Relaxed structures from a DFT study of Zr on B's site in BP (F-43m); Zr relaxed off the site

They can include metastable forms, forms that only their symmetry keeps from distorting, and reference structures, such as a clean host or a free molecule. Many lattices were held, and may come from another functional.

A supercell with the defect (31 B, 32 P and 1 Zr atoms, charge +1), relaxed in r2SCAN:
64
Lattice="0 9.0641 0 -9.0641 0 0 0 0 9.0641" pbc="T T T"
B -6.829 6.829 0.011
Zr -0.518 0.519 0.52
P -3.404 1.11 1.111
P -5.618 3.437 1.124
P -1.11 3.404 1.111
P -3.437 5.618 1.124
P -7.918 5.655 1.138
P -5.654 7.918 1.138
P -7.565 1.336 1.337
P -1.335 7.565 1.337
B -9.009 2.305 2.306
B -4.511 2.263 2.264
B -6.781 4.533 2.269
B -2.263 4.511 2.264
B -9.033 6.703 2.344
B -4.532 6.781 2.269
B -6.703 9.034 2.344
B -2.304 9.009 2.306
P -5.618 1.123 3.438
P -1.11 1.11 3.406
P -7.913 3.432 3.433
P -3.393 3.393 3.395
P -1.123 5.618 3.438
P -5.666 5.666 3.412
P -7.922 7.923 3.413
P -3.431 7.913 3.433
B -6.781 2.267 4.534
B -2.263 2.263 4.513
B -4.529 4.53 4.531
B -2.267 6.781 4.534
B -9.052 9.052 4.539
B -9.052 4.551 4.552
B -6.799 6.799 4.553
B -4.551 9.052 4.552
P -3.437 1.123 5.619
P -1.123 3.437 5.619
P -7.918 1.137 5.656
P -5.666 3.41 5.668
P -7.941 5.691 5.692
P -3.41 5.666 5.668
P -5.69 7.941 5.692
P -1.137 7.918 5.656
B -9.033 2.343 6.705
B -2.343 9.034 6.705
B -6.829 0.009 6.831
B -4.533 2.267 6.783
B -2.267 4.533 6.783
B -6.799 4.551 6.801
B -4.551 6.799 6.801
B -0.009 6.829 6.831
P -1.336 1.336 7.566
P -5.654 1.137 7.92
P -7.922 3.412 7.924
P -3.431 3.432 7.914
P -5.69 5.691 7.942
P -1.137 5.655 7.92
P -3.411 7.923 7.924
P -8.006 8.006 8.007
B -6.703 2.343 9.035
B -2.304 2.305 9.011
B -2.343 6.703 9.035
B -9.052 4.538 9.053
B -4.551 4.551 9.053
B -4.537 9.052 9.053

A supercell with the defect (107 B, 108 P and 1 Zr atoms, charge +1), relaxed in r2SCAN:
216
Lattice="0 13.5962 0 -13.5962 0 0 0 0 13.5962" pbc="T T T"
B -9.058 0.004 0.004
B -9.073 9.073 0.002
B -0.004 9.058 0.003
B -11.358 11.357 0.019
Zr -0.506 0.514 0.506
P -7.923 1.134 1.134
P -3.409 1.106 1.108
P -5.659 3.397 1.125
P -1.107 3.409 1.107
P -10.128 3.463 1.128
P -12.452 5.673 1.132
P -7.911 5.68 1.133
P -3.397 5.659 1.125
P -10.192 7.93 1.137
P -5.68 7.911 1.133
P -1.135 7.923 1.134
P -3.462 10.128 1.13
P -12.457 10.178 1.143
P -7.93 10.191 1.137
P -10.178 12.456 1.143
P -5.672 12.452 1.133
P -12.084 1.339 1.338
P -1.334 12.089 1.334
B -13.54 2.303 2.302
B -9.042 2.274 2.271
B -4.521 2.262 2.261
B -11.311 4.548 2.264
B -6.787 4.532 2.264
B -2.262 4.521 2.261
B -13.592 6.795 2.266
B -9.055 6.8 2.267
B -4.532 6.787 2.264
B -2.273 9.042 2.272
B -11.324 9.053 2.274
B -6.8 9.055 2.267
B -9.053 11.324 2.274
B -4.548 11.311 2.265
B -2.303 13.537 2.302
B -6.795 13.592 2.266
B -13.572 11.22 2.359
B -11.221 13.568 2.359
P -5.66 1.125 3.397
P -1.108 1.106 3.408
P -12.438 3.43 3.43
P -7.916 3.403 3.403
P -3.392 3.392 3.392
P -10.186 5.673 3.406
P -5.66 5.66 3.399
P -1.125 5.659 3.397
P -12.46 7.921 3.408
P -7.93 7.93 3.404
P -3.403 7.915 3.403
P -10.192 10.191 3.404
P -5.673 10.185 3.406
P -12.452 12.449 3.418
P -3.43 12.436 3.43
P -7.921 12.459 3.408
P -10.128 1.13 3.462
P -1.13 10.128 3.462
B -11.311 2.266 4.547
B -6.787 2.266 4.531
B -2.262 2.262 4.52
B -13.586 4.546 4.545
B -9.055 4.534 4.532
B -4.527 4.528 4.526
B -11.322 6.799 4.538
B -6.795 6.795 4.532
B -2.265 6.787 4.531
B -9.062 9.062 4.538
B -4.533 9.055 4.533
B -11.32 11.32 4.546
B -6.799 11.323 4.538
B -2.265 11.311 4.547
B -13.58 13.58 4.545
B -4.545 13.586 4.545
B -13.592 9.024 4.57
B -9.023 13.591 4.57
P -12.453 1.132 5.672
P -7.912 1.134 5.68
P -3.397 1.125 5.659
P -10.186 3.406 5.672
P -5.66 3.399 5.66
P -1.125 3.397 5.659
P -12.456 5.676 5.676
P -7.928 5.667 5.667
P -3.399 5.66 5.66
P -10.195 7.934 5.672
P -5.667 7.927 5.667
P -1.134 7.911 5.679
P -12.461 10.187 5.677
P -7.935 10.195 5.673
P -3.407 10.185 5.673
P -10.188 12.46 5.677
P -5.676 12.456 5.675
P -1.133 12.452 5.672
B -13.592 2.267 6.794
B -9.055 2.269 6.799
B -4.531 2.266 6.787
B -11.322 4.54 6.798
B -6.795 4.533 6.794
B -2.264 4.532 6.787
B -13.594 6.805 6.803
B -9.061 6.801 6.799
B -4.532 6.795 6.794
B -11.327 9.066 6.809
B -6.8 9.062 6.8
B -2.267 9.055 6.799
B -13.594 11.325 6.803
B -9.066 11.327 6.809
B -4.539 11.323 6.798
B -11.325 13.595 6.803
B -6.804 13.594 6.804
B -2.266 13.592 6.794
P -10.192 1.136 7.929
P -5.68 1.134 7.911
P -1.135 1.134 7.922
P -12.459 3.409 7.921
P -7.93 3.405 7.93
P -3.403 3.403 7.916
P -10.195 5.673 7.934
P -5.667 5.667 7.927
P -1.134 5.68 7.911
P -12.465 7.94 7.939
P -7.935 7.934 7.934
P -3.405 7.93 7.93
P -10.202 10.202 7.945
P -5.673 10.195 7.934
P -1.137 10.191 7.929
P -12.464 12.464 7.934
P -7.94 12.464 7.94
P -3.409 12.459 7.921
B -2.272 2.274 9.041
B -13.591 4.572 9.022
B -4.571 13.591 9.023
B -9.073 0.004 9.072
B -0.004 0.004 9.057
B -11.323 2.275 9.052
B -6.8 2.269 9.055
B -9.062 4.539 9.061
B -4.533 4.534 9.054
B -11.327 6.811 9.065
B -6.8 6.801 9.061
B -2.267 6.8 9.054
B -9.068 9.069 9.068
B -4.539 9.062 9.061
B -0.003 9.073 9.072
B -11.338 11.339 9.078
B -6.81 11.327 9.066
B -2.274 11.324 9.052
P -3.463 1.13 10.128
P -1.129 3.463 10.127
P -12.457 1.143 10.177
P -7.93 1.136 10.191
P -10.192 3.404 10.191
P -5.673 3.406 10.185
P -12.461 5.678 10.187
P -7.934 5.673 10.195
P -3.406 5.673 10.185
P -10.202 7.945 10.202
P -5.673 7.934 10.195
P -1.137 7.93 10.191
P -12.478 10.216 10.216
P -7.945 10.202 10.202
P -3.404 10.191 10.192
P -10.216 12.479 10.216
P -5.678 12.46 10.188
P -1.143 12.456 10.178
B -13.569 2.361 11.219
B -2.36 13.568 11.221
B -9.052 2.275 11.323
B -4.547 2.266 11.311
B -11.319 4.547 11.319
B -6.798 4.54 11.322
B -2.265 4.548 11.31
B -13.594 6.804 11.324
B -9.066 6.811 11.326
B -4.539 6.799 11.322
B -11.338 9.079 11.338
B -6.81 9.066 11.326
B -2.274 9.053 11.323
B -9.079 11.339 11.338
B -4.546 11.32 11.319
B -6.804 13.595 11.324
B -11.357 0.02 11.357
B -0.019 11.357 11.357
P -1.339 1.339 12.083
P -12.45 3.419 12.45
P -3.43 3.43 12.437
P -10.178 1.143 12.457
P -5.672 1.132 12.452
P -7.921 3.409 12.459
P -10.188 5.678 12.46
P -5.676 5.676 12.456
P -1.133 5.673 12.452
P -12.464 7.934 12.463
P -7.94 7.94 12.464
P -3.409 7.921 12.459
P -10.216 10.216 12.478
P -5.678 10.187 12.461
P -1.144 10.178 12.457
P -3.419 12.449 12.451
P -12.532 12.53 12.532
P -7.934 12.464 12.464
B -2.302 2.303 13.54
B -6.794 2.267 13.592
B -11.219 2.361 13.569
B -13.579 4.547 13.579
B -4.545 4.546 13.586
B -9.022 4.572 13.591
B -11.325 6.804 13.593
B -6.804 6.805 13.593
B -2.266 6.795 13.592
B -4.571 9.024 13.591
B -2.359 11.22 13.571
B -6.804 11.325 13.594
B -4.545 13.58 13.58

A supercell with the defect (31 B, 32 P and 1 Zr atoms, charge +1), relaxed in HSE06 with r2SCAN's correction to the forces for the k-mesh:
64
Lattice="0 9.0329 0 -9.0329 0 0 0 0 9.0329" pbc="T T T"
B -6.806 6.809 0.005
Zr -0.525 0.527 0.523
P -3.393 1.103 1.104
P -5.599 3.423 1.118
P -1.106 3.391 1.104
P -7.891 5.634 1.132
P -3.425 5.596 1.118
P -5.636 7.889 1.132
P -7.537 1.33 1.331
P -1.334 7.533 1.332
B -8.975 2.297 2.292
B -4.494 2.255 2.25
B -6.756 4.517 2.255
B -2.252 4.497 2.25
B -8.998 6.681 2.333
B -4.514 6.759 2.255
B -6.678 9.001 2.332
B -2.294 8.979 2.292
P -5.599 1.117 3.423
P -1.106 1.103 3.392
P -7.886 3.418 3.419
P -3.382 3.38 3.381
P -5.647 5.645 3.397
P -1.119 5.596 3.424
P -7.895 7.893 3.4
P -3.421 7.884 3.419
B -6.756 2.259 4.512
B -2.252 2.255 4.492
B -9.018 4.537 4.533
B -4.511 4.515 4.51
B -6.773 6.776 4.532
B -2.257 6.759 4.512
B -9.018 9.021 4.519
B -4.534 9.021 4.533
P -7.891 1.131 5.634
P -3.425 1.117 5.597
P -5.647 3.396 5.646
P -1.12 3.423 5.597
P -3.399 5.645 5.646
P -1.133 7.889 5.634
P -7.914 5.671 5.672
P -5.673 7.912 5.671
B -8.998 2.337 6.676
B -2.334 9.001 6.676
B -6.806 0.01 6.804
B -4.514 2.259 6.754
B -6.773 4.537 6.772
B -2.257 4.517 6.754
B -4.533 6.776 6.772
B -0.006 6.809 6.804
P -1.333 1.331 7.535
P -5.636 1.131 7.889
P -7.896 3.399 7.894
P -3.421 3.418 7.884
P -1.133 5.634 7.889
P -5.673 5.671 7.913
P -3.401 7.894 7.894
P -7.985 7.984 7.984
B -6.678 2.337 8.997
B -2.294 2.297 8.974
B -9.018 4.524 9.017
B -4.534 4.537 9.016
B -2.334 6.681 8.996
B -4.521 9.021 9.017

A supercell with the defect (31 B, 32 P and 1 Zr atoms, charge +1), relaxed in PBEsol with r2SCAN's correction to the forces for the k-mesh:
64
Lattice="0 9.0421 0 -9.0421 0 0 0 0 9.0421" pbc="T T T"
B -6.817 6.821 0.003
Zr -0.54 0.545 0.538
P -3.395 1.104 1.105
P -5.604 3.425 1.119
P -1.106 3.393 1.105
P -7.897 5.639 1.131
P -3.427 5.601 1.119
P -5.641 7.895 1.131
P -7.54 1.333 1.335
P -1.335 7.539 1.334
B -8.986 2.298 2.294
B -4.498 2.256 2.252
B -6.762 4.521 2.257
B -2.253 4.5 2.252
B -9.004 6.688 2.333
B -4.518 6.764 2.257
B -6.685 9.006 2.335
B -2.294 8.989 2.292
P -5.604 1.118 3.426
P -1.106 1.104 3.394
P -7.893 3.423 3.422
P -3.385 3.383 3.384
P -1.121 5.602 3.426
P -5.653 5.65 3.401
P -7.903 7.901 3.403
P -3.423 7.89 3.421
B -6.762 2.262 4.516
B -2.253 2.256 4.496
B -9.025 4.543 4.538
B -4.515 4.518 4.514
B -6.78 6.783 4.537
B -2.258 6.764 4.516
B -9.027 9.03 4.523
B -4.539 9.028 4.537
P -7.897 1.13 5.64
P -3.428 1.118 5.602
P -1.121 3.425 5.603
P -1.133 7.895 5.64
P -5.653 3.4 5.651
P -7.922 5.679 5.68
P -3.402 5.65 5.651
P -5.68 7.919 5.679
B -9.004 2.338 6.683
B -2.336 9.006 6.683
B -6.815 0.008 6.814
B -4.518 2.262 6.76
B -6.78 4.541 6.779
B -2.258 4.521 6.76
B -4.538 6.783 6.778
B -0.005 6.821 6.816
P -1.337 1.333 7.538
P -5.641 1.13 7.895
P -7.903 3.401 7.902
P -3.424 3.423 7.891
P -1.133 5.639 7.896
P -5.682 5.679 7.92
P -3.404 7.901 7.901
P -8.007 8.007 8.005
B -6.685 2.338 9.002
B -2.295 2.298 8.984
B -9.027 4.528 9.025
B -4.54 4.543 9.023
B -2.335 6.688 9.002
B -4.525 9.03 9.025
